Relaxed structures: SnSi3

Shear strain was applied to SnSi3 between [100] and [001]. The strain is the decrease of the right angle between them, in hundredths of a radian. Indices refer to the conventional cell of the ordered crystal (Fmm2). On the tetragonal axes of the simpler crystal in which Si and Sn aren't told apart, [001] is of the type <110> and [100] is of the type <001>. Only the atoms relaxed in the strained cells.

SnSi3 (Fmm2), +1.8% shear strain between [100] and [001], relaxed in PBEsol (VASP):
{"group": "Cm", "cell": {"a": 4.016, "b": 9.617, "c": 5.432, "beta": 110.66}, "sites": [["Si", "2a", 0.1659, 0, 0.3282], ["Si", "4b", 0.0093, 0.1837, 0.0174], ["Sn", "2a", 0.3154, 0.5, 0.637]]}

SnSi3 (Fmm2), +3.6% shear strain between [100] and [001], relaxed in PBEsol (VASP):
{"group": "Cm", "cell": {"a": 4.017, "b": 9.617, "c": 5.398, "beta": 109.77}, "sites": [["Si", "2a", 0.1675, 0, 0.328], ["Si", "4b", 0.0102, 0.1837, 0.0174], ["Sn", "2a", 0.3122, 0.5, 0.6372]]}

SnSi3 (Fmm2), +5.4% shear strain between [100] and [001], relaxed in PBEsol (VASP):
{"group": "Cm", "cell": {"a": 4.018, "b": 9.617, "c": 5.365, "beta": 108.86}, "sites": [["Si", "2a", 0.1691, 0, 0.3277], ["Si", "4b", 0.0109, 0.1837, 0.0174], ["Sn", "2a", 0.3091, 0.5, 0.6375]]}
